Relaxed structures: CuInSn

Films of CuInSn with (101) faces were cut to different thicknesses. Each has the bulk's composition, and bare surfaces. Indices refer to the conventional cell of the ordered crystal (P42/mmc). On the cubic axes of the simpler crystal in which In and Sn aren't told apart, (101) is of the type {111}. The in-plane lattice was held at the bulk's, and all atoms relaxed.

CuInSn (P42/mmc), relaxed in PBEsol:
{"group": "P4_2/mmc", "cell": {"a": 4.453, "c": 6.364}, "sites": [["Cu", "2c", 0, 0.5, 0], ["In", "2e", 0, 0, 0.25], ["Sn", "2f", 0.5, 0.5, 0.25]]}

The (101) surface of CuInSn (P42/mmc), 3.6 Å film, relaxed in r2SCAN:
6
Lattice="7.814 0 0 0 4.4757 0 0 0 14.8246" pbc="T T F"
Sn 0.006 2.238 6.535
In 3.856 0 6.735
Cu 1.283 0 7.412
Cu 5.19 2.238 7.412
In 6.525 0 8.089
Sn 2.561 2.238 8.29

The (101) surface of CuInSn (P42/mmc), 3.6 Å film, relaxed in PBEsol:
6
Lattice="7.7669 0 0 0 4.453 0 0 0 14.8246" pbc="T T F"
Sn 0.004 2.227 6.534
In 3.837 0 6.712
Cu 1.276 0 7.412
Cu 5.159 2.227 7.412
In 6.482 0 8.113
Sn 2.547 2.227 8.291

The (101) surface of CuInSn (P42/mmc), 7.3 Å film, relaxed in r2SCAN:
12
Lattice="7.814 0 0 0 4.4757 0 0 0 18.4737" pbc="T T F"
Sn 7.72 2.238 6.441
In 3.858 0 6.537
Cu 1.201 0 7.388
Cu 5.156 2.238 7.537
Sn 2.485 2.238 8.207
In 6.501 0 8.281
In 1.256 0 10.193
Sn 5.272 2.238 10.267
Cu 2.601 2.238 10.937
Cu 6.556 0 11.086
In 3.899 0 11.937
Sn 0.037 2.238 12.033

The (101) surface of CuInSn (P42/mmc), 7.3 Å film, relaxed in PBEsol:
12
Lattice="7.7669 0 0 0 4.453 0 0 0 18.4737" pbc="T T F"
Sn 7.69 2.227 6.468
In 3.856 0 6.552
Cu 1.219 0 7.388
Cu 5.148 2.227 7.513
Sn 2.497 2.227 8.244
In 6.477 0 8.298
In 1.233 0 10.175
Sn 5.214 2.227 10.229
Cu 2.563 2.227 10.96
Cu 6.491 0 11.085
In 3.854 0 11.922
Sn 0.021 2.227 12.006

The (101) surface of CuInSn (P42/mmc), 10.9 Å film, relaxed in r2SCAN:
18
Lattice="7.814 0 0 0 4.4757 0 0 0 22.1229" pbc="T T F"
Sn 7.705 2.238 6.392
In 3.882 0 6.501
Cu 1.239 0 7.386
Cu 5.176 2.238 7.471
Sn 2.492 2.238 8.213
In 6.522 0 8.276
In 1.294 0 10.124
Sn 5.168 2.238 10.146
Cu 6.474 0 11.061
Cu 2.567 2.238 11.061
In 3.84 0 11.998
Sn 7.78 2.238 11.977
In 6.425 0 13.847
Sn 2.641 2.238 13.909
Cu 3.894 0 14.737
Cu 7.772 2.238 14.652
In 1.251 0 15.622
Sn 5.243 2.238 15.731

The (101) surface of CuInSn (P42/mmc), 10.9 Å film, relaxed in PBEsol:
18
Lattice="7.7669 0 0 0 4.453 0 0 0 22.1229" pbc="T T F"
Sn 7.669 2.227 6.426
In 3.869 0 6.525
Cu 1.239 0 7.386
Cu 5.152 2.227 7.471
Sn 2.49 2.227 8.244
In 6.484 0 8.305
In 1.284 0 10.121
Sn 5.137 2.227 10.147
Cu 6.435 0 11.061
Cu 2.551 2.227 11.061
In 3.819 0 12.002
Sn 7.733 2.227 11.976
In 6.386 0 13.817
Sn 2.613 2.227 13.879
Cu 3.864 0 14.737
Cu 7.717 2.227 14.652
In 1.234 0 15.598
Sn 5.2 2.227 15.697

The (101) surface of CuInSn (P42/mmc), 14.6 Å film, relaxed in r2SCAN:
24
Lattice="7.814 0 0 0 4.4757 0 0 0 25.7721" pbc="T T F"
Sn 7.709 2.238 6.404
In 3.886 0 6.479
Cu 1.225 0 7.373
Cu 5.154 2.238 7.459
In 6.499 0 8.249
Sn 2.492 2.238 8.211
In 1.269 0 10.119
Sn 5.15 2.238 10.136
Cu 6.484 0 11.041
Cu 2.547 2.238 11.017
In 3.857 0 11.976
Sn 7.765 2.238 11.993
In 6.467 0 13.796
Sn 2.559 2.238 13.779
Cu 3.84 0 14.731
Cu 7.777 2.238 14.755
Sn 5.174 2.238 15.636
In 1.241 0 15.653
In 3.825 0 17.524
Sn 0.018 2.238 17.561
Cu 5.17 2.238 18.313
Cu 1.285 0 18.399
In 6.438 0 19.293
Sn 2.614 2.238 19.368

The (101) surface of CuInSn (P42/mmc), 14.6 Å film, relaxed in PBEsol:
24
Lattice="7.7669 0 0 0 4.453 0 0 0 25.7721" pbc="T T F"
In 3.861 0 6.523
Sn 7.662 2.227 6.45
Cu 1.22 0 7.392
Cu 5.123 2.227 7.47
In 6.461 0 8.288
Sn 2.479 2.227 8.251
In 1.259 0 10.135
Sn 5.115 2.227 10.146
Cu 6.438 0 11.048
Cu 2.53 2.227 11.033
In 3.833 0 11.985
Sn 7.715 2.227 11.993
In 6.429 0 13.787
Sn 2.547 2.227 13.779
Cu 3.823 0 14.724
Cu 7.732 2.227 14.739
In 1.236 0 15.637
Sn 5.147 2.227 15.626
In 3.801 0 17.484
Sn 0.016 2.227 17.521
Cu 5.139 2.227 18.303
Cu 1.275 0 18.381
In 6.4 0 19.249
Sn 2.6 2.227 19.322
